Computed properties of ZrNb4C2N3 (R-3m)

ZrNb4C2N3 was modelled from HfNb4C2N3 (R-3m; itself made from NbN by substitution) by replacing Hf by Zr.

How was it computed?
The geometry is from PBE (VASP, 520 eV cutoff) under symmetry constraints. Values from the machine-learned potential PET-MAD-S 1.6 follow a separate relaxation.

Computing times, on virtual CPUs of a shared server
Method | k-points | One run
PBE (VASP) | 11×11×11 | 3 min on 8 CPUs
r2SCAN (VASP) | 11×11×11 | 13 min on 8 CPUs
PET-MAD-S 1.6 | n/a | under 1 s on 1 CPU
One run is the wall time to compute the 10-atom cell from scratch, at fixed geometry with those k-points, plus any analysis of its bands, orbitals and charges, which differs between methods.

A machine-learned potential finds that this structure, once disturbed, distorts and gains at least 18 meV per atom. The density of states is a broadened average over interpolated bands, and can be 20% or more from the value at the Fermi level itself. The formation energy's elemental references include diamond-cubic C.

What does the calculation predict?
Method | Formation energy (eV/atom) | Volume per atom (Å³) | Bulk modulus (GPa) | Density of states at E_F (states/eV per atom)
PBE | −0.922 | 11.30 | n/a | 0.42
PET-MAD-S 1.6 | −1.049 | 11.36 | 252 | n/a

It has no band gap in PBE, and the states at the Fermi level are mainly Nb d.

What is known of its stability?
At 0 K, PET-MAD-S 1.6 finds it unstable, with imaginary vibration in a supercell of 40 atoms (down to 174i cm⁻¹).

Where are the atoms?
The crystal is trigonal, R-3m (No. 166, hexagonal axes), with a = 3.176 Å, c = 38.823 Å. Its sites are C 6c (0, 0, 0.2033); N 6c (0, 0, 0.3973), 3a (0, 0, 0); Nb 6c (0, 0, 0.0983), 6c (0, 0, 0.3011); Zr 3b (0, 0, 1/2).